Crystal record: HfNbCrN3 (C2/m)

HfNbCrN3 was modelled from HfNbCrN3 (Imm2; itself made from HfN by substitution) by rearranging the Nb and Hf atoms into a pattern of space group C2/m.

We optimised the atoms and lattice with plane-wave r2SCAN in our DFT code, keeping the symmetry. We then ran the hybrid HSE06 (our DFT code) on the result. For comparison we relaxed it with PBEsol (our DFT code).

Computing times, on virtual CPUs of a shared AMD EPYC server
Method | k-points | One run
r2SCAN (our DFT code) | 7×7×6 | 1.9 min on 2 CPUs
r2SCAN (VASP) | 7×7×6 | not given
PBEsol (our DFT code) | 7×7×6 | 1.9 min on 1 CPU
MS-PBEl (VASP) | 7×7×6 | not given
r2SCAN (our DFT code, second run) | 7×7×6 | 91 s on 2 CPUs
HSE06 (our DFT code) | 7×7×6 | 5.5 min on 12 CPUs
HSE12s (our DFT code) | 7×7×6 | 3.4 min on 12 CPUs
PBEsol+DMFT (w2dynamics) | 8×8×6 | not given
One run is the wall time to compute the 12-atom cell from scratch, at fixed geometry with those k-points, plus any analysis of its bands, orbitals and charges, which differs between methods. DMFT's k-points and times are for primitive cells, which can have fewer atoms, and one run covers its bands and all the iterations of its loop.

r2SCAN tends to overstate a metal's moments. HSE06 tends to make a metal's bands too wide and its moments too large, so a GGA is often nearer to measurement. The density of states is a broadened average over interpolated bands, and can be 20% or more from the value at the Fermi level itself. Bulk HfNbCrN3 (C2/m order) was computed with parallel spins. At its relaxed geometry under PBEsol, the lower of two antiparallel starts ends about 15 meV per magnetic atom lower, so the moment, gap and stability given are not the ground state's. That test may not hold for r2SCAN, which finds much larger moments.

Monoclinic, C2/m (No. 12), with a = 5.445 Å, b = 9.250 Å, c = 5.396 Å, β = 110.0°
N 8j (0.248, 0.159, 0.250), 4i (0.232, 0, 0.751)
Cr 2a (0, 0, 0), 2d (0, 1/2, 1/2)
Nb 4g (0, 0.346, 0)
Hf 4h (0, 0.166, 1/2)

Property | r2SCAN | HSE06 | PBEsol
Formation energy (eV/atom) | −1.255 | n/a | −1.177
Spin moment per atom (μB) | 0.40 | 0.44 | 0.34
Volume per atom (Å³) | 10.64 | n/a | 10.26
Density of states within 0.4 eV of E_F (states/eV per atom) | 0.37 | 0.23 | 0.43

It has no band gap in r2SCAN, and the states at the Fermi level are mainly Nb d and Cr d. It has none in HSE06 or HSE12s either. Dynamical mean-field theory (PBEsol+DMFT in w2dynamics; U = 5.7 eV and J = 0.7 eV on Cr d; U = 3.1 eV and J = 0.48 eV on Nb d; a static U of 6 eV on N p) describes the paramagnet at 600 K. Such results depend on U and J, and some true Mott insulators stay metals. The paramagnet is a bad metal, in which d electrons of Cr scatter too strongly to form quasiparticles, so it has no mass enhancement. It has unscreened d moments of up to 2.9 μB.

At 0 K, PBEsol finds no imaginary vibration at the zone centre, though the machine-learned potential PET-OMat-S finds it unstable, with imaginary vibration at the zone centre (down to 112i cm⁻¹).